Relaxed structures: Ge3Si5C5Sn3

The amount of B in Ge3Si5C5Sn3 was varied, by putting it in place of one C atom (site 5 of 5) in cells of 32 and 16 atoms. In each cell the atoms and the lattice relaxed.

Ge3Si5C5Sn3 (Pm), relaxed in PBEsol (GPAW):
{"group": "Pm", "cell": {"a": 6.244, "b": 3.392, "c": 12.113, "beta": 100.2}, "sites": [["C", "1a", 0.4825, 0, 0.4927], ["C", "1a", 0.7271, 0, 0.2789], ["C", "1a", 0.9798, 0, 0.9802], ["C", "1b", 0.0331, 0.5, 0.5107], ["C", "1b", 0.7746, 0.5, 0.7593], ["Ge", "1a", 0.2514, 0, 0.7414], ["Ge", "1b", 0.2481, 0.5, 0.2316], ["Ge", "1b", 0.4593, 0.5, 0.9841], ["Si", "1a", 0.1977, 0, 0.545], ["Si", "1a", 0.4666, 0, 0.3314], ["Si", "1a", 0.9166, 0, 0.818], ["Si", "1b", 0.1165, 0.5, 0.0302], ["Si", "1b", 0.4974, 0.5, 0.7997], ["Sn", "1a", 0.7214, 0, 0.0967], ["Sn", "1b", 0.7016, 0.5, 0.5678], ["Sn", "1b", 0.9264, 0.5, 0.3324]]}

Ge3Si5C5Sn3 (Pm), relaxed in LAK (VASP):
{"group": "Pm", "cell": {"a": 6.277, "b": 3.531, "c": 12.093, "beta": 99.96}, "sites": [["C", "1a", 0.4835, 0, 0.491], ["C", "1a", 0.7296, 0, 0.2758], ["C", "1a", 0.987, 0, 0.986], ["C", "1b", 0.0322, 0.5, 0.5086], ["C", "1b", 0.7697, 0.5, 0.7627], ["Ge", "1a", 0.2541, 0, 0.7411], ["Ge", "1b", 0.2559, 0.5, 0.2371], ["Ge", "1b", 0.4658, 0.5, 0.9869], ["Si", "1a", 0.1965, 0, 0.5438], ["Si", "1a", 0.4644, 0, 0.3259], ["Si", "1a", 0.917, 0, 0.8214], ["Si", "1b", 0.1272, 0.5, 0.0356], ["Si", "1b", 0.4889, 0.5, 0.7995], ["Sn", "1a", 0.711, 0, 0.0896], ["Sn", "1b", 0.6966, 0.5, 0.5665], ["Sn", "1b", 0.9207, 0.5, 0.3285]]}

Ge3Si5C5Sn3 (Pm), relaxed in rev-vdW-DF2 (CP2K):
{"group": "Pm", "cell": {"a": 6.287, "b": 3.487, "c": 12.186, "beta": 99.97}, "sites": [["C", "1a", 0.4812, 0, 0.4905], ["C", "1a", 0.7275, 0, 0.2785], ["C", "1a", 0.9845, 0, 0.9835], ["C", "1b", 0.0381, 0.5, 0.5089], ["C", "1b", 0.7731, 0.5, 0.7642], ["Ge", "1a", 0.2535, 0, 0.7405], ["Ge", "1b", 0.254, 0.5, 0.2344], ["Ge", "1b", 0.4596, 0.5, 0.9841], ["Si", "1a", 0.1992, 0, 0.5441], ["Si", "1a", 0.4648, 0, 0.3287], ["Si", "1a", 0.9173, 0, 0.821], ["Si", "1b", 0.121, 0.5, 0.0329], ["Si", "1b", 0.4917, 0.5, 0.7989], ["Sn", "1a", 0.7091, 0, 0.0922], ["Sn", "1b", 0.7007, 0.5, 0.5676], ["Sn", "1b", 0.9249, 0.5, 0.3299]]}

B substituting for C (site 5 of 5) in Ge3Si5C5Sn3 (Pm), 10% B, relaxed in r2SCAN (VASP):
32
Lattice="0 -6.8948 0 6.2741 -3.4474 0.0273 -2.0395 3.4474 11.8638" pbc="T T T"
Si 0.709 -5.175 0.418
Si 0.709 -1.719 0.418
Sn 4.308 -6.895 1.103
Sn 4.256 -3.447 1.111
Ge 1.111 -5.188 2.799
Ge 1.111 -1.707 2.799
B 4.026 -6.895 3.29
C 4.034 -3.447 3.291
Sn 5.139 -8.615 3.944
Si 2.226 -6.895 3.947
Sn 5.139 -5.174 3.944
Si 2.275 -3.447 3.877
C 2.038 -3.447 5.826
C 1.997 0 5.885
C -0.809 -5.187 6.058
C -0.809 -1.708 6.058
Si 0.126 -3.447 6.455
Si 0.112 0 6.494
Sn 3.235 -5.174 6.729
Sn 3.235 -1.721 6.729
Ge 0.072 -3.447 8.793
Ge 0.058 0 8.813
C 3.287 -5.171 9.058
C 3.287 -1.724 9.058
Si 1.449 -5.177 9.48
Si 1.449 -1.718 9.48
Si 4.072 -6.895 9.755
Si 4.073 -3.447 9.761
C 4.157 -3.447 11.711
Ge 0.887 -1.745 11.673
C 4.145 0 11.72
Ge 0.887 1.745 11.673

B substituting for C (site 5 of 5) in Ge3Si5C5Sn3 (Pm), 10% B, relaxed in PBEsol (GPAW):
32
Lattice="0 -6.825 0 6.2744 -3.4125 0.0337 -2.0276 3.4125 11.8924" pbc="T T T"
Si 0.667 -5.12 0.381
Si 0.667 -1.705 0.381
Sn 4.29 -6.825 1.121
Sn 4.262 -3.412 1.148
Ge 1.119 -5.142 2.772
Ge 1.119 -1.683 2.772
B 4.04 -6.825 3.305
C 4.049 -3.412 3.321
Si 2.3 -3.412 3.924
Sn 5.165 -8.529 3.974
Si 2.26 -6.825 4.005
Sn 5.165 -5.121 3.974
C 2.053 -3.412 5.86
C 2.014 0 5.926
C -0.801 -5.131 6.076
C -0.801 -1.694 6.076
Si 0.138 -3.412 6.475
Si 0.121 0 6.515
Sn 3.259 -5.12 6.761
Sn 3.259 -1.705 6.761
Ge 0.072 -3.412 8.824
Ge 0.05 0 8.843
C 3.311 -5.119 9.063
C 3.311 -1.706 9.063
Si 1.479 -5.128 9.504
Si 1.479 -1.697 9.504
Si 4.073 -6.825 9.773
Si 4.067 -3.412 9.78
C 4.124 -3.412 11.729
Ge 0.879 -1.709 11.701
C 4.127 0 11.731
Ge 0.879 1.709 11.701

B substituting for C (site 5 of 5) in Ge3Si5C5Sn3 (Pm), 10% B, relaxed in rev-vdW-DF2 (CP2K):
32
Lattice="0 -6.9417 0 6.3456 -3.4709 0.0367 -2.0456 3.4709 12.0283" pbc="T T T"
Si 0.699 -5.209 0.406
Si 0.699 -1.733 0.406
Sn 4.324 -6.942 1.131
Sn 4.281 -3.471 1.138
Ge 1.132 -5.228 2.832
Ge 1.132 -1.714 2.832
B 4.078 -6.942 3.359
C 4.076 -3.471 3.368
Sn 5.21 -8.671 4.006
Si 2.275 -6.942 4.022
Sn 5.21 -5.212 4.006
Si 2.313 -3.471 3.953
C 2.061 -3.471 5.899
C 2.021 0 5.957
C -0.776 -5.222 6.13
C -0.776 -1.72 6.13
Si 0.154 -3.471 6.54
Si 0.137 0 6.577
Sn 3.291 -5.209 6.84
Sn 3.291 -1.733 6.84
Ge 0.093 -3.471 8.908
Ge 0.075 0 8.925
C 3.335 -5.207 9.222
C 3.335 -1.735 9.222
Si 1.482 -5.214 9.613
Si 1.482 -1.727 9.613
Si 4.129 -6.942 9.911
Si 4.127 -3.471 9.918
Ge 0.894 -1.753 11.824
Ge 0.894 1.753 11.824
C 4.211 -3.471 11.875
C 4.21 0 11.878

B substituting for C (site 5 of 5) in Ge3Si5C5Sn3 (Pm), 20% B, relaxed in r2SCAN (VASP):
16
Lattice="0 -3.4332 0 -6.3095 0 -0.0392 2.0286 0 -11.9285" pbc="T T T"
Si -3.56 -1.717 -11.559
Sn 0.038 0 -10.859
Ge -3.161 -1.717 -9.162
B -0.212 0 -8.66
Sn 0.924 -1.717 -7.971
Si -2.012 0 -8
C -2.261 0 -6.057
C -5.075 -1.717 -5.859
Si -4.159 0 -5.438
Sn -1.018 -1.717 -5.2
Ge -4.207 0 -3.113
C -0.968 -1.717 -2.855
Si -2.812 -1.717 -2.436
Si -0.174 0 -2.152
Ge -3.364 -1.717 -0.247
C -0.086 0 -0.19

B substituting for C (site 5 of 5) in Ge3Si5C5Sn3 (Pm), 20% B, relaxed in PBEsol (GPAW):
16
Lattice="0 -3.405 0 -6.3029 0 -0.0498 2.0064 0 -11.9445" pbc="T T T"
Si -3.623 -1.702 -11.614
Sn 0.008 0 -10.855
Ge -3.151 -1.702 -9.215
B -0.206 0 -8.664
Sn 0.937 -1.702 -7.974
Si -1.998 0 -7.982
C -2.256 0 -6.05
C -5.078 -1.702 -5.876
Si -4.161 0 -5.454
Sn -1.01 -1.702 -5.202
Ge -4.226 0 -3.119
C -0.957 -1.702 -2.883
Si -2.795 -1.702 -2.448
Si -0.193 0 -2.162
Ge -3.384 -1.702 -0.253
C -0.129 0 -0.204

B substituting for C (site 5 of 5) in Ge3Si5C5Sn3 (Pm), 20% B, relaxed in LAK (VASP):
16
Lattice="0 -3.4734 0 -6.3865 0 -0.0415 2.0498 0 -12.0514" pbc="T T T"
Si -3.591 -1.737 -11.668
Sn 0.051 0 -10.977
Ge -3.215 -1.737 -9.233
B -0.232 0 -8.753
Sn 0.913 -1.737 -8.055
Si -2.039 0 -8.091
C -2.289 0 -6.13
C -5.142 -1.737 -5.93
Si -4.21 0 -5.507
Sn -1.042 -1.737 -5.256
Ge -4.247 0 -3.158
C -0.992 -1.737 -2.873
Si -2.848 -1.737 -2.46
Si -0.175 0 -2.168
Ge -3.398 -1.737 -0.249
C -0.069 0 -0.189

B substituting for C (site 5 of 5) in Ge3Si5C5Sn3 (Pm), 20% B, relaxed in rev-vdW-DF2 (CP2K):
16
Lattice="0 -3.4619 0 -6.38 0 -0.0486 2.0343 0 -12.0766" pbc="T T T"
Si -3.635 -1.731 -11.724
Sn -0.008 0 -10.986
Ge -3.202 -1.731 -9.286
B -0.224 0 -8.751
Sn 0.93 -1.731 -8.077
Si -2.032 0 -8.095
C -2.3 0 -6.15
C -5.103 -1.731 -5.955
Si -4.197 0 -5.521
Sn -1.027 -1.731 -5.259
Ge -4.256 0 -3.169
C -0.988 -1.731 -2.862
Si -2.847 -1.731 -2.475
Si -0.187 0 -2.165
Ge -3.421 -1.731 -0.267
C -0.096 0 -0.197
